Relaxed structures: SnGeTe2

One point defect at a time was put into SnGeTe2: Sn vacancy (site 1 of 3); Sn vacancy (site 3 of 3). The perfect cell has 36 atoms. Its lattice was held, and the atoms relaxed.

SnGeTe2 (C2), relaxed in r2SCAN:
{"group": "C2", "cell": {"a": 7.552, "b": 13.68, "c": 7.551, "beta": 110.42}, "sites": [["Ge", "2a", 0, 0.3451, 0], ["Ge", "2a", 0, 0.6868, 0], ["Ge", "2b", 0, 0.8457, 0.5], ["Sn", "2a", 0, 0.0128, 0], ["Sn", "2b", 0, 0.1741, 0.5], ["Sn", "2b", 0, 0.5129, 0.5], ["Te", "4c", 0.2429, 0.6623, 0.7555], ["Te", "4c", 0.2431, 0.8203, 0.2433], ["Te", "4c", 0.2486, 0.4787, 0.2493]]}

A neutral Sn vacancy (site 1 of 3) in SnGeTe2 (C2), 36-atom cell, relaxed in r2SCAN:
35
Lattice="-1.1998 -6.84 -7.0667 -1.1998 6.84 -7.0667 10.1273 0 -7.1605" pbc="T T T"
Ge 6.398 -2.352 -17.411
Te 3.809 2.175 -15.951
Te 7.671 -0.3 -15.905
Te 7.693 4.492 -15.898
Te 0.186 -0.08 -15.789
Sn 5.092 0.157 -14.2
Ge 1.213 -1.993 -14.057
Ge 5.223 -4.636 -13.89
Te 6.361 -2.501 -12.452
Te 6.43 2.245 -12.518
Te 2.549 4.427 -12.449
Te 2.605 -0.239 -12.322
Te -1.044 2.345 -12.343
Sn 7.737 -4.43 -10.676
Sn 7.665 0.244 -10.703
Sn -0.009 -4.43 -10.618
Ge 3.864 -2.17 -10.647
Sn 0.063 0.244 -10.591
Sn 3.864 2.491 -10.647
Sn 3.864 6.772 -10.647
Te 5.123 -0.239 -8.972
Te 8.772 2.345 -8.951
Te 1.367 -2.501 -8.841
Te 1.297 2.245 -8.775
Te 5.179 4.427 -8.845
Ge 2.504 -4.636 -7.404
Ge 6.514 -1.993 -7.237
Ge -1.2 -2.14 -7.067
Sn 2.636 0.157 -7.094
Ge -1.2 2.662 -7.067
Te 7.542 -0.08 -5.505
Te 0.057 -0.3 -5.388
Te 0.035 4.492 -5.396
Te 3.918 2.175 -5.343
Ge 1.33 -2.352 -3.882

A neutral Sn vacancy (site 1 of 3) in SnGeTe2 (C2), 36-atom cell, relaxed in PBEsol:
35
Lattice="-1.2303 -6.5448 -7.0106 -1.2303 6.5448 -7.0106 9.9937 0 -7.0373" pbc="T T T"
Ge 6.252 -2.223 -17.313
Te 7.434 -4.271 -15.748
Te 3.841 -2.285 -15.704
Te 7.545 -0.132 -15.724
Te 7.564 4.266 -15.741
Ge 1.109 -2.062 -13.957
Sn 4.996 0.118 -14.036
Ge 5.095 -4.463 -13.865
Te 6.286 6.438 -12.404
Te 2.601 -4.306 -12.3
Te 6.224 -2.289 -12.332
Te 2.503 -0.142 -12.273
Te 6.339 2.273 -12.305
Sn 7.562 -4.338 -10.554
Sn -0.014 0.121 -10.56
Sn -0.029 -4.338 -10.505
Ge 3.767 -2.139 -10.529
Sn 7.547 0.121 -10.498
Sn 3.767 2.262 -10.529
Sn 3.767 6.494 -10.529
Te 4.932 -4.306 -8.758
Te 5.03 -0.142 -8.785
Te 1.194 2.273 -8.753
Te 1.309 -2.289 -8.727
Te 1.247 6.438 -8.655
Ge 2.438 -4.463 -7.194
Ge 6.425 -2.062 -7.101
Ge -1.23 -2.122 -7.011
Sn 2.537 0.118 -7.022
Ge -1.23 2.346 -7.011
Te 3.692 -2.285 -5.354
Te 0.1 -4.271 -5.311
Te -0.012 -0.132 -5.334
Te -0.031 4.266 -5.318
Ge 1.281 -2.223 -3.745

A neutral Sn vacancy (site 3 of 3) in SnGeTe2 (C2), 36-atom cell, relaxed in r2SCAN:
35
Lattice="-1.1998 -6.84 -7.0667 -1.1998 6.84 -7.0667 10.1273 0 -7.1605" pbc="T T T"
Ge 6.406 -2.297 -17.476
Te 7.676 4.427 -15.983
Te 7.717 -0.321 -15.935
Te 3.804 2.278 -15.863
Ge 5.152 -4.45 -14.196
Sn 5.152 0.173 -14.196
Ge 8.898 2.655 -14.22
Sn 8.893 -6.764 -14.136
Ge 1.108 -2.165 -14.092
Te 6.288 -2.496 -12.478
Te 2.586 -0.321 -12.457
Te 6.499 2.278 -12.529
Te 2.666 -4.56 -12.425
Te -1.15 2.194 -12.379
Te 2.627 4.427 -12.409
Te 6.336 6.579 -12.387
Ge 3.897 -2.297 -10.916
Sn 7.627 -4.481 -10.701
Sn 7.731 0.282 -10.699
Sn 3.773 -6.558 -10.626
Sn 0.088 0.141 -10.616
Sn 3.877 2.359 -10.624
Te 5.167 -0.261 -8.938
Te 1.327 2.194 -8.853
Te 8.837 2.28 -8.9
Te 1.253 6.594 -8.851
Te 5.215 4.344 -8.847
Te 1.379 -2.369 -8.748
Sn 2.611 0.076 -7.189
Ge 2.605 -4.185 -7.105
Ge -0.932 -2.165 -7.139
Ge 6.352 -2.033 -7.129
Te -0.003 4.471 -5.416
Te 0.123 -0.246 -5.313
Ge 1.288 -2.08 -3.549

A neutral Sn vacancy (site 3 of 3) in SnGeTe2 (C2), 36-atom cell, relaxed in PBEsol:
35
Lattice="-1.2303 -6.5448 -7.0106 -1.2303 6.5448 -7.0106 9.9937 0 -7.0373" pbc="T T T"
Ge 6.39 -2.209 -17.454
Te 7.473 -4.308 -15.787
Te 7.541 -0.17 -15.763
Te 7.546 4.257 -15.769
Ge 1.236 -2.107 -14.075
Ge 5.022 -4.34 -14.039
Sn -2.404 0.011 -13.958
Sn 5.022 0.093 -14.039
Te 2.571 -4.308 -12.291
Te 6.222 -2.293 -12.344
Te 2.504 -0.17 -12.314
Te 6.32 2.252 -12.328
Te 2.498 4.257 -12.309
Te 6.249 6.385 -12.302
Sn 3.737 -6.403 -10.561
Sn 7.497 -4.344 -10.566
Ge 3.654 -2.209 -10.624
Sn 0.025 0.071 -10.52
Sn 7.538 0.142 -10.506
Sn 3.777 2.201 -10.501
Te 5.025 -0.16 -8.765
Te 4.955 -4.293 -8.74
Te 1.299 -2.293 -8.738
Te 1.187 2.223 -8.748
Te 5.053 4.251 -8.723
Te 1.296 6.394 -8.743
Ge 2.5 -4.18 -7.068
Sn 2.455 0.011 -7.082
Ge -1.185 -2.107 -6.965
Ge 6.252 -2.061 -7.028
Ge -1.22 2.364 -6.962
Te 0.094 -4.321 -5.282
Te -0.015 -0.15 -5.287
Te -0.018 4.252 -5.292
Ge 1.256 -2.021 -3.51
